Crystal record: YAl2InN4 (Cmmm)

YAl2InN4 was built from YSc3N4 (Cmmm; itself made from ScN by substitution) by replacing Sc by Al, then replacing 33.3% of the Al by In in an ordered pattern.

How was it computed?
We optimised the atoms and lattice with plane-wave PBE in our DFT code, keeping the symmetry. We then ran the hybrid HSE06 (VASP) on the result. For comparison we relaxed it with the machine-learned potential PET-OMat-S.

Computing times, on virtual CPUs of a shared Intel Xeon (Granite Rapids) server
Method | k-points | One run
PBE (our DFT code) | 5×5×8 | 18 s on 1 CPU
revTPSS (VASP) | 5×5×8 | not given
HSE06 (VASP) | 3×3×4 | not given
PET-OMat-S | n/a | under 1 s on 1 CPU
One run is the wall time to compute the 8-atom cell from scratch, at fixed geometry with those k-points, plus any analysis of its bands, orbitals and charges, which differs between methods.

A machine-learned potential finds that this structure, once disturbed, distorts and gains at least 169 meV per atom. The HSE06 k-mesh misses a band edge, which was reached by a step of 0.09 eV along the PBE bands.

Where are the atoms?
data_YAl2InN4
_symmetry_space_group_name_H-M 'Cmmm'
_symmetry_Int_Tables_number 65
_cell_length_a 6.376
_cell_length_b 8.991
_cell_length_c 3.234
_cell_angle_alpha 90
_cell_angle_beta 90
_cell_angle_gamma 90
loop_
_atom_site_label
_atom_site_fract_x
_atom_site_fract_y
_atom_site_fract_z
N1 0 0.2464 0
N2 0.2462 0 0.5
In1 0 0 0
Al1 0.25 0.25 0.5
Y1 0 0.5 0

What is known of its stability?
At 0 K, PBE finds it unstable, with imaginary vibration at the zone centre (down to 248i cm⁻¹).

What does the calculation predict?
Method | Band gap (eV) | Formation energy (eV/atom) | Volume per atom (Å³) | Harmonic-mean electron mass (m_e)
PBE | 0.77 | −0.579 | 11.59 | 0.146
HSE06 | 1.90 | n/a | n/a | n/a
PET-OMat-S | n/a | −0.670 | 11.56 | n/a

In PBE the gap is indirect; the valence edge is mainly N p; the conduction edge is mainly Al s and N s. Local-orbital PW91 in the program SIESTA disagrees on the formation energy, giving −0.877 eV/atom.